Relaxed structures: PbO2

In PbO2, every Pb atom was replaced by Sn, Te or W. Each began in the structure of PbO2, and the atoms and the lattice relaxed within its symmetry.

PbO2 (P42/mnm), relaxed in PBE (SIESTA):
{"group": "P4_2/mnm", "cell": {"a": 5.125, "c": 3.513}, "sites": [["O", "4f", 0.1912, 0.8088, 0.5], ["Pb", "2a", 0, 0, 0]]}

TeO2 (P42/mnm), unstable to distortion according to a learned potential, relaxed in PBEsol (VASP):
{"group": "P4_2/mnm", "cell": {"a": 5.048, "c": 3.388}, "sites": [["O", "4f", 0.1979, 0.8021, 0.5], ["Te", "2a", 0, 0, 0]]}

TeO2 (P42/mnm), unstable to distortion according to a learned potential, relaxed in r2SCAN (VASP):
{"group": "P4_2/mnm", "cell": {"a": 5.042, "c": 3.402}, "sites": [["O", "4f", 0.1978, 0.8022, 0.5], ["Te", "2a", 0, 0, 0]]}

WO2 (P42/mnm), held on the lattice of PbO2, relaxed in PBEsol (VASP):
{"group": "P4_2/mnm", "cell": {"a": 5.0, "c": 3.414}, "sites": [["O", "4f", 0.2017, 0.7983, 0.5], ["W", "2a", 0, 0, 0]]}

WO2 (P42/mnm), held on the lattice of PbO2, relaxed in r2SCAN (VASP):
{"group": "P4_2/mnm", "cell": {"a": 4.994, "c": 3.413}, "sites": [["O", "4f", 0.2047, 0.7953, 0.5], ["W", "2a", 0, 0, 0]]}
